Monoclinic Si3C2Ge from first principles

The starting structure is that of SiC (P6_3mc), with 1/3 of the C replaced by Ge in one ordered arrangement.

Method
Structure relaxed by PBEsol in a DFT program. Relaxed separately: the machine-learned potential MACE-MPA-0 and r2SCAN.

Computing times, on virtual CPUs of a shared Intel Xeon (Granite Rapids) server
Method | k-points | One run
PBEsol | 10×6×4 | 2.4 min on 1 CPU
r2SCAN | 10×6×4 | 84 s on 1 CPU
MACE-MPA-0 | n/a | under 1 s on 1 CPU
One run is the wall time to compute the 12-atom cell from scratch, at fixed geometry with those k-points, plus any analysis of its bands, orbitals and charges, which differs between methods.

The relaxed crystal lies within 0.1 Å of the higher symmetry Cmc21. In a test of crystals so near a higher symmetry, about one in twenty had stopped over 1 meV per atom short of its minimum. The density of states is a broadened average over interpolated bands, and can be 20% or more from the value at the Fermi level itself. The formation energy's elemental references include diamond-cubic C.

Structure
The crystal is monoclinic (P21). Its primitive cell in POSCAR format:
Si3C2Ge
1.0
-3.2046 -0.0024 0
0 0 -5.5435
-1.609 -8.8303 0
C Si Ge
4 6 2
Direct
0.5574 0.1317 0.8848
0.7808 0.6191 0.4385
0.2192 0.1191 0.5615
0.4426 0.6317 0.1152
0.1125 0.0526 0.7753
0.5369 0.4672 0.9275
0.7623 0.9708 0.4757
0.2377 0.4708 0.5243
0.4631 0.9672 0.0725
0.8875 0.5526 0.2247
0.1164 0.6336 0.7694
0.8836 0.1336 0.2306

Stability
At 0 K, MACE-MPA-0 finds no imaginary vibration in a supercell of 24 atoms. In PBEsol it is unstable against its elements.

Properties
Formation energy (eV/atom): PBEsol gives 0.128, MACE-MPA-0 gives 0.142, r2SCAN gives 0.123
Volume per atom (Å³): PBEsol gives 13.07, MACE-MPA-0 gives 13.39, r2SCAN gives 13.26
Bulk modulus (GPa): MACE-MPA-0 gives 143
Density of states within 0.4 eV of E_F (states/eV per atom): PBEsol gives 0.18, r2SCAN gives 0.10

It has no band gap in PBEsol. The tight-binding model GFN1-xTB has no result, as it failed a test of convergence.